Relaxed structures: CaN6

In CaN6, every Ca atom was replaced by Mg or Ba. Each began in the structure of CaN6, and the atoms and the lattice relaxed within its symmetry.

MgN6 (Fddd), relaxed in r2SCAN (doubtful: two programs disagree under PBEsol):
{"group": "Fddd", "origin": 2, "cell": {"a": 6.651, "b": 9.236, "c": 15.675}, "sites": [["Mg", "8b", 0.125, 0.125, 0.625], ["N", "16g", 0.125, 0.125, 0.307], ["N", "32h", 0.045, 0.013, 0.3051]]}

MgN6 (Fddd), relaxed in PBEsol (doubtful: two programs disagree under PBEsol):
{"group": "Fddd", "origin": 2, "cell": {"a": 6.719, "b": 9.207, "c": 16.582}, "sites": [["Mg", "8b", 0.125, 0.125, 0.625], ["N", "16g", 0.125, 0.125, 0.3105], ["N", "32h", 0.045, 0.0123, 0.3089]]}

BaN6 (Fddd), held on the lattice of CaN6, relaxed in r2SCAN:
{"group": "Fddd", "origin": 2, "cell": {"a": 5.908, "b": 11.05, "c": 11.279}, "sites": [["Ba", "8b", 0.125, 0.125, 0.625], ["N", "16g", 0.125, 0.125, 0.009], ["N", "32h", 0.0032, 0.2956, 0.487]]}

BaN6 (Fddd), held on the lattice of CaN6, relaxed in PBEsol:
{"group": "Fddd", "origin": 2, "cell": {"a": 5.898, "b": 10.995, "c": 11.187}, "sites": [["Ba", "8b", 0.125, 0.125, 0.625], ["N", "16g", 0.125, 0.125, 0.009], ["N", "32h", 0.0063, 0.2958, 0.4869]]}
